Crystal record: Ta2AgPdAl2 (C2/m)

This crystal was built from ZrCuAl (Imma) by replacing 50% of the Cu by Pd in an ordered pattern, then replacing Zr by Ta, then replacing Cu by Ag.

How was it computed?
r2SCAN: meta-GGA DFT, gave the structure
HSE06: hybrid DFT, relaxed for itself
PBEsol: plane-wave DFT, relaxed for itself
SevenNet-l3i5: machine-learned potential, relaxed for itself

Computing times, on virtual CPUs of a shared AMD EPYC server
Method | k-points | One run
r2SCAN | 9×9×9 | 1.9 min on 1 CPU
PBEsol | 9×9×9 | 64 s on 1 CPU
r2SCAN+rVV10 | 9×9×9 | 62 s on 1 CPU
HSE06 | 7×7×7 | 56 s on 4 CPUs
SevenNet-l3i5 | n/a | under 1 s on 1 CPU
PBEsol+DMFT (w2dynamics) | 8×8×8 | not given
One run is the wall time to compute the 6-atom cell from scratch, at fixed geometry with those k-points, plus any analysis of its bands, orbitals and charges, which differs between methods. DMFT's k-points and times are for primitive cells, which can have fewer atoms, and one run covers its bands and all the iterations of its loop.

HSE06 tends to make a metal's bands too wide and its moments too large, so a GGA is often nearer to measurement. The density of states is a broadened average over interpolated bands, and can be 20% or more from the value at the Fermi level itself.

What does the calculation predict?
Property | Method and value
Formation energy (eV/atom) | r2SCAN gives −0.236, HSE06 gives −0.264, PBEsol gives −0.239, SevenNet-l3i5 gives −0.250
Volume per atom (Å³) | r2SCAN gives 15.86, HSE06 gives 15.87, PBEsol gives 15.64, SevenNet-l3i5 gives 16.36
Bulk modulus (GPa) | PBEsol gives 183, SevenNet-l3i5 gives 164
Density of states at E_F (states/eV per atom) | r2SCAN gives 0.62, HSE06 gives 0.46, PBEsol gives 0.66
Shear modulus (GPa) | PBEsol gives 95, SevenNet-l3i5 gives 62
Debye temperature from elasticity (K) | PBEsol gives 388, SevenNet-l3i5 gives 318
Highest phonon at Γ (cm⁻¹) | r2SCAN gives 479, HSE06 gives 470, PBEsol gives 482, SevenNet-l3i5 gives 481

It has no band gap in r2SCAN, and the states at the Fermi level are mainly Ta d. It has none in HSE06 either. Dynamical mean-field theory (PBEsol+DMFT in w2dynamics; U = 5.1 eV and J = 0.7 eV on Pd d) describes the paramagnet at 600 K. Such results depend on U and J. The paramagnet is a Fermi liquid. It has a mass enhancement of 1.0 and no large unscreened d moment.

What is known of its stability?
At 0 K, r2SCAN finds no imaginary vibration at the zone centre.

Where are the atoms?
{"space_group": "C2/m (No. 12)", "abc_angstrom": [8.724, 5.182, 5.155], "angles": [90, 125.27, 90], "sites": [["Al", "4e", 0.25, 0.25, 0], ["Pd", "2b", 0, 0.5, 0], ["Ag", "2d", 0, 0.5, 0.5], ["Ta", "4i", 0.1189, 0, 0.3703]]}